Relaxed structures: Na4Y2ScInSe8

In Na4Y2ScInSe8, every Se atom was replaced by S or Te. Each began in the structure of Na4Y2ScInSe8, and the atoms and the lattice relaxed within its symmetry.

Na4Y2ScInSe8 (C2/m), relaxed in r2SCAN (VASP):
{"group": "C2/m", "cell": {"a": 14.009, "b": 8.107, "c": 8.346, "beta": 123.96}, "sites": [["In", "2c", 0, 0, 0.5], ["Na", "2a", 0, 0, 0], ["Na", "2b", 0, 0.5, 0], ["Na", "4e", 0.25, 0.25, 0], ["Sc", "2d", 0, 0.5, 0.5], ["Se", "4i", 0.2374, 0.5, 0.7272], ["Se", "4i", 0.2405, 0, 0.7318], ["Se", "8j", 0.0039, 0.2531, 0.2749], ["Y", "4f", 0.25, 0.25, 0.5]]}

Na4Y2ScInS8 (C2/m), relaxed in PBEsol (GPAW):
{"group": "C2/m", "cell": {"a": 13.3, "b": 7.709, "c": 7.948, "beta": 123.8}, "sites": [["In", "2c", 0, 0, 0.5], ["Na", "2a", 0, 0, 0], ["Na", "2b", 0, 0.5, 0], ["Na", "4e", 0.25, 0.25, 0], ["S", "4i", 0.2354, 0.5, 0.7228], ["S", "4i", 0.2394, 0, 0.7287], ["S", "8j", 0.0049, 0.2539, 0.2782], ["Sc", "2d", 0, 0.5, 0.5], ["Y", "4f", 0.25, 0.25, 0.5]]}

Na4Y2ScInTe8 (C2/m), relaxed in PBEsol (GPAW):
{"group": "C2/m", "cell": {"a": 14.865, "b": 8.583, "c": 8.961, "beta": 123.53}, "sites": [["In", "2c", 0, 0, 0.5], ["Na", "2a", 0, 0, 0], ["Na", "2b", 0, 0.5, 0], ["Na", "4e", 0.25, 0.25, 0], ["Sc", "2d", 0, 0.5, 0.5], ["Te", "4i", 0.2381, 0.5, 0.7288], ["Te", "4i", 0.2419, 0, 0.7325], ["Te", "8j", 0.0042, 0.2542, 0.2755], ["Y", "4f", 0.25, 0.25, 0.5]]}

Na4Y2ScInS8 (C2/m), held on the lattice of Na4Y2ScInSe8, relaxed in r2SCAN (VASP):
{"group": "C2/m", "cell": {"a": 14.009, "b": 8.107, "c": 8.346, "beta": 123.96}, "sites": [["In", "2c", 0, 0, 0.5], ["Na", "2a", 0, 0, 0], ["Na", "2b", 0, 0.5, 0], ["Na", "4e", 0.25, 0.25, 0], ["S", "4i", 0.2317, 0.5, 0.7108], ["S", "4i", 0.2343, 0, 0.7152], ["S", "8j", 0.0089, 0.2533, 0.2898], ["Sc", "2d", 0, 0.5, 0.5], ["Y", "4f", 0.25, 0.25, 0.5]]}

Na4Y2ScInS8 (C2/m), held on the lattice of Na4Y2ScInSe8, relaxed in PBEsol (GPAW):
{"group": "C2/m", "cell": {"a": 13.865, "b": 8.027, "c": 8.314, "beta": 123.69}, "sites": [["In", "2c", 0, 0, 0.5], ["Na", "2a", 0, 0, 0], ["Na", "2b", 0, 0.5, 0], ["Na", "4e", 0.25, 0.25, 0], ["S", "4i", 0.2309, 0.5, 0.7088], ["S", "4i", 0.2343, 0, 0.714], ["S", "8j", 0.0095, 0.2541, 0.2916], ["Sc", "2d", 0, 0.5, 0.5], ["Y", "4f", 0.25, 0.25, 0.5]]}
